Relaxed structures: MoCr4Al

A uniaxial stress strained MoCr4Al along [110]. Positive strain is tensile. The atoms and the rest of the lattice relaxed, so that the only stress is the imposed one.

MoCr4Al (F-43m), relaxed in MS1 (VASP):
{"group": "F-43m", "cell": {"a": 6.696}, "sites": [["Al", "4d", 0.25, 0.25, 0.75], ["Cr", "16e", 0.1252, 0.1252, 0.3748], ["Mo", "4a", 0, 0, 0]]}

MoCr4Al (F-43m), -0.75% uniaxial strain along [110], relaxed in r2SCAN (our DFT code):
{"group": "Imm2", "cell": {"a": 4.718, "b": 4.762, "c": 6.742}, "sites": [["Al", "2b", 0, 0.5, 0.75], ["Cr", "4c", 0.2497, 0, 0.6248], ["Cr", "4d", 0, 0.2496, 0.3752], ["Mo", "2a", 0, 0, 0.9999]]}

MoCr4Al (F-43m), -0.75% uniaxial strain along [110], relaxed in PBEsol (our DFT code):
{"group": "Imm2", "cell": {"a": 4.696, "b": 4.74, "c": 6.709}, "sites": [["Al", "2b", 0, 0.5, 0.75], ["Cr", "4c", 0.2495, 0, 0.6247], ["Cr", "4d", 0, 0.2494, 0.3753], ["Mo", "2a", 0, 0, 0.9999]]}

MoCr4Al (F-43m), -0.75% uniaxial strain along [110], relaxed in MS1 (VASP):
{"group": "Imm2", "cell": {"a": 4.7, "b": 4.741, "c": 6.719}, "sites": [["Al", "2b", 0, 0.5, 0.7501], ["Cr", "4c", 0.2495, 0.5, 0.1251], ["Cr", "4d", 0, 0.2504, 0.3749], ["Mo", "2a", 0, 0, 0.9999]]}

MoCr4Al (F-43m), -0.75% uniaxial strain along [110], relaxed in HSE06 (our DFT code):
{"group": "Imm2", "cell": {"a": 4.689, "b": 4.73, "c": 6.702}, "sites": [["Al", "2b", 0, 0.5, 0.7501], ["Cr", "4c", 0.25, 0.5, 0.125], ["Cr", "4d", 0, 0.2498, 0.3751], ["Mo", "2a", 0, 0, 0.9998]]}

MoCr4Al (F-43m), +0.75% uniaxial strain along [110], relaxed in r2SCAN (our DFT code):
{"group": "Imm2", "cell": {"a": 4.746, "b": 4.789, "c": 6.704}, "sites": [["Al", "2b", 0, 0.5, 0.75], ["Cr", "4c", 0.2497, 0, 0.6249], ["Cr", "4d", 0, 0.2496, 0.3752], ["Mo", "2a", 0, 0, 0.9999]]}

MoCr4Al (F-43m), +0.75% uniaxial strain along [110], relaxed in PBEsol (our DFT code):
{"group": "Imm2", "cell": {"a": 4.722, "b": 4.766, "c": 6.673}, "sites": [["Al", "2b", 0, 0.5, 0.25], ["Cr", "4c", 0.2495, 0, 0.3752], ["Cr", "4d", 0, 0.2494, 0.6247], ["Mo", "2a", 0, 0, 0.0001]]}

MoCr4Al (F-43m), +0.75% uniaxial strain along [110], relaxed in MS1 (VASP):
{"group": "Imm2", "cell": {"a": 4.729, "b": 4.771, "c": 6.674}, "sites": [["Al", "2b", 0, 0.5, 0.7501], ["Cr", "4c", 0.2496, 0.5, 0.1253], ["Cr", "4d", 0, 0.2503, 0.3748], ["Mo", "2a", 0, 0, 0.9999]]}

MoCr4Al (F-43m), +0.75% uniaxial strain along [110], relaxed in HSE06 (our DFT code):
{"group": "Imm2", "cell": {"a": 4.718, "b": 4.759, "c": 6.659}, "sites": [["Al", "2b", 0, 0.5, 0.7501], ["Cr", "4c", 0.25, 0, 0.625], ["Cr", "4d", 0, 0.2498, 0.375], ["Mo", "2a", 0, 0, 0.9998]]}

MoCr4Al (F-43m), +1.5% uniaxial strain along [110], relaxed in r2SCAN (our DFT code):
{"group": "Imm2", "cell": {"a": 4.738, "b": 4.825, "c": 6.685}, "sites": [["Al", "2b", 0, 0.5, 0.7501], ["Cr", "4c", 0.2497, 0, 0.6249], ["Cr", "4d", 0, 0.2495, 0.3752], ["Mo", "2a", 0, 0, 0.9998]]}

MoCr4Al (F-43m), +1.5% uniaxial strain along [110], relaxed in PBEsol (our DFT code):
{"group": "Imm2", "cell": {"a": 4.714, "b": 4.802, "c": 6.655}, "sites": [["Al", "2b", 0, 0.5, 0.75], ["Cr", "4c", 0.2496, 0, 0.6248], ["Cr", "4d", 0, 0.2493, 0.3753], ["Mo", "2a", 0, 0, 0.9999]]}

MoCr4Al (F-43m), +1.5% uniaxial strain along [110], relaxed in MS1 (VASP):
{"group": "Imm2", "cell": {"a": 4.724, "b": 4.806, "c": 6.651}, "sites": [["Al", "2b", 0, 0.5, 0.7501], ["Cr", "4c", 0.2496, 0.5, 0.1253], ["Cr", "4d", 0, 0.2502, 0.3747], ["Mo", "2a", 0, 0, 0.9998]]}

MoCr4Al (F-43m), +1.5% uniaxial strain along [110], relaxed in HSE06 (our DFT code):
{"group": "Imm2", "cell": {"a": 4.713, "b": 4.795, "c": 6.637}, "sites": [["Al", "2b", 0, 0.5, 0.7501], ["Cr", "4c", 0.25, 0.5, 0.1251], ["Cr", "4d", 0, 0.2497, 0.3749], ["Mo", "2a", 0, 0, 0.9997]]}

MoCr4Al (F-43m), +1.5% uniaxial strain along [110], other dimensions held, relaxed in r2SCAN (our DFT code):
{"group": "Imm2", "cell": {"a": 4.754, "b": 4.825, "c": 6.723}, "sites": [["Al", "2b", 0, 0.5, 0.2499], ["Cr", "4c", 0.2497, 0, 0.3751], ["Cr", "4d", 0, 0.2495, 0.6248], ["Mo", "2a", 0, 0, 0.0002]]}

MoCr4Al (F-43m), +1.5% uniaxial strain along [110], other dimensions held, relaxed in PBEsol (our DFT code):
{"group": "Imm2", "cell": {"a": 4.731, "b": 4.802, "c": 6.691}, "sites": [["Al", "2b", 0, 0.5, 0.75], ["Cr", "4c", 0.2495, 0, 0.6248], ["Cr", "4d", 0, 0.2493, 0.3753], ["Mo", "2a", 0, 0, 0.9999]]}

MoCr4Al (F-43m), +1.5% uniaxial strain along [110], other dimensions held, relaxed in MS1 (VASP):
{"group": "Imm2", "cell": {"a": 4.735, "b": 4.806, "c": 6.696}, "sites": [["Al", "2b", 0, 0.5, 0.7501], ["Cr", "4c", 0.2496, 0.5, 0.1253], ["Cr", "4d", 0, 0.2503, 0.3747], ["Mo", "2a", 0, 0, 0.9998]]}

MoCr4Al (F-43m), +1.5% uniaxial strain along [110], other dimensions held, relaxed in HSE06 (our DFT code):
{"group": "Imm2", "cell": {"a": 4.724, "b": 4.795, "c": 6.681}, "sites": [["Al", "2b", 0, 0.5, 0.2499], ["Cr", "4c", 0.2499, 0.5, 0.8749], ["Cr", "4d", 0, 0.2497, 0.625], ["Mo", "2a", 0, 0, 0.0003]]}
